Magnetic moments of Mn2BO4 (P21/c)

The starting structure is Materials Project mp-28943.

Method
VASP relaxed the atoms and the lattice in PBE+U, with PBE PAW potentials (B, O, Mn_pv), a 520 eV cutoff, Gaussian smearing of 0.05 eV, U = 3.9 eV on Mn d and 7×3×3 k-points along the computed cell's own vectors. r2SCAN was run once at that geometry, with no U, from the same starting spins. The spins are collinear and spin–orbit coupling is left out, so no moment has an orbital part. An atom's moment is the part within a sphere round it, so the atoms' moments needn't add up to the cell's. In a test, such moments on V to Ni lay typically 0.2 to 0.4 μB from measured ordered moments. In a test, a search of spin orders like the one below ended with antiparallel spins for three in four known antiferromagnets, and with parallel ones for seven in eight ferromagnets.

Computing times, on virtual CPUs of a shared Intel Xeon server
Method | k-points | Work | Runs | Total CPU time
PBE+U (VASP) | 7×3×3 | 1 cell of 28 atoms, relaxed | 4 | 2.5 h
r2SCAN (VASP) | 7×3×3 | 1 cell of 28 atoms, fixed geometry | 1 | 80 min
A total includes any relaxation, mostly from another method's geometry, and further runs for band edges, spin states, other properties or references, whose cells and meshes can differ.

The PBE+U formation energy is against the pure elements, each relaxed by the same method but with no U on Mn. It includes the fitted corrections of Wang et al. (2021) that the Materials Project uses: −0.687 eV for each O and −1.668 eV for each Mn. In a test on known compounds, such values lay typically 0.05 eV per atom from measured enthalpies, and over 0.18 in one case of ten. It doesn't show whether the crystal is stable against other compounds.

Results
Property | Method and value
Net spin moment of the 28-atom cell | PBE+U gives 36.00 μB, r2SCAN gives 36.00 μB
Formation energy | PBE+U gives −2.359 eV/atom
Volume | PBE+U gives 10.75 Å³ per atom

In PBE+U the state given has parallel spins, and a gap at the computed k-points. Its spins started with sizes of 5 μB on Mn. The crystal was first relaxed from a start with parallel spins, and two other patterns of signs were then tried at that geometry. The first state is the one given. The nearest other had antiparallel spins that cancel, and lay 5 meV per atom of Mn above it. So small a difference leaves the true order open. The relaxation kept the symmetry of the atoms and their starting spins. Any distortions of under 0.02 Å were then averaged out.

Structure
The crystal is monoclinic (P21/c). Its 28-atom cell in JSON:
{"lattice_angstrom": [[3.3183, 0.0, 0.0063], [0.0, 9.6351, 0.0], [-3.2236, 0.0, 9.4078]], "species": ["B", "B", "B", "B", "O", "O", "O", "O", "O", "O", "O", "O", "O", "O", "O", "O", "O", "O", "O", "O", "Mn", "Mn", "Mn", "Mn", "Mn", "Mn", "Mn", "Mn"], "fractional": [[0.4352, 0.1706, 0.134], [0.5648, 0.6706, 0.366], [0.5648, 0.8294, 0.866], [0.4352, 0.3294, 0.634], [0.8964, 0.4891, 0.1127], [0.6408, 0.5315, 0.3695], [0.6408, 0.9685, 0.8695], [0.3592, 0.4685, 0.6305], [0.1036, 0.9891, 0.3873], [0.3592, 0.0315, 0.1305], [0.8964, 0.0109, 0.6127], [0.1036, 0.5109, 0.8873], [0.3579, 0.2576, 0.5058], [0.6421, 0.7576, 0.9942], [0.5831, 0.2408, 0.2641], [0.3579, 0.2424, 0.0058], [0.5831, 0.2592, 0.7641], [0.4169, 0.7592, 0.7359], [0.4169, 0.7408, 0.2359], [0.6421, 0.7424, 0.4942], [0.0964, 0.097, 0.8219], [0.9036, 0.597, 0.6781], [0.9036, 0.903, 0.1781], [0.0964, 0.403, 0.3219], [0.7131, 0.118, 0.4382], [0.2869, 0.618, 0.0618], [0.2869, 0.882, 0.5618], [0.7131, 0.382, 0.9382]]}

Spin moments in μB, in the same order of atoms:
PBE+U: 0.03 0.03 0.03 0.03 −0.07 0.03 0.03 0.03 −0.07 0.03 −0.07 −0.07 0.02 0.02 0.00 0.02 0.00 0.00 0.00 0.02 4.60 4.60 4.60 4.60 4.06 4.06 4.06 4.06
r2SCAN: 0.03 0.03 0.03 0.03 0.01 0.06 0.06 0.06 0.01 0.06 0.01 0.01 0.05 0.05 0.03 0.05 0.03 0.03 0.03 0.05 4.50 4.50 4.50 4.50 3.95 3.95 3.95 3.95

Experiment
The measured magnetic order is antiferromagnetic (Kazak et al., 2015).